Relaxed structures: WMo3O12

The amount of N in WMo3O12 was varied, by putting it in place of one O atom (site 10 of 12) in cells of 32 and 16 atoms. In each cell the atoms and the lattice relaxed.

N substituting for O (site 10 of 12) in WMo3O12 (Pm), 4.17% N, spin-polarized, relaxed in rVV10:
32
Lattice="-3.7361 -3.9295 -0.0024 -3.7361 3.9295 0.0024 3.7361 0.0101 -14.1204" pbc="T T T"
O -1.841 0.026 -13.219
O 1.841 0.026 -13.219
O 0 -2.022 -12.893
N 0 1.923 -12.826
Mo -3.736 -0.193 -12.652
Mo 0 -0.243 -12.66
O 0 -0.058 -10.968
O -3.736 -0.181 -10.944
O -1.816 -2.089 -10.227
O -1.92 1.84 -10.224
Mo -1.863 -2.244 -8.545
Mo -1.873 1.685 -8.543
O -1.872 -0.069 -8.308
O 1.872 -0.069 -8.308
O 0 -1.955 -7.976
O 0 1.965 -8.015
O -1.87 -1.96 -6.103
O -1.866 1.97 -6.1
O -3.736 0.077 -5.813
O 0 0.079 -5.794
W -3.736 -1.722 -5.565
W -3.736 2.205 -5.568
O -3.736 -1.827 -3.859
O -3.736 2.071 -3.862
O -5.629 0.12 -3.172
O -1.843 0.12 -3.172
Mo -5.611 0.281 -1.489
Mo -1.862 0.281 -1.489
O -1.908 -1.895 -1.259
O -1.828 2.035 -1.257
O -3.736 0.038 -0.97
O 0 -0.053 -0.927

N substituting for O (site 10 of 12) in WMo3O12 (Pm), 8.33% N, spin-polarized, relaxed in rVV10:
16
Lattice="-3.7431 0 0 0 -3.9257 0.002 0 -0.0288 14.1531" pbc="T T T"
O -1.872 -3.89 0.927
N 0 -2.002 1.176
Mo 0 -0.184 1.494
O 0 -0.156 3.201
O -1.872 -2.117 3.921
Mo -1.872 -2.267 5.604
O -1.872 -0.096 5.84
O 0 -1.986 6.149
O -1.872 -1.982 8.045
O 0 -3.874 8.338
W 0 -1.75 8.575
O 0 -1.865 10.281
O -1.872 -3.829 10.968
Mo -1.872 -3.681 12.651
O -1.872 -1.922 12.894
O 0 -0.034 13.176
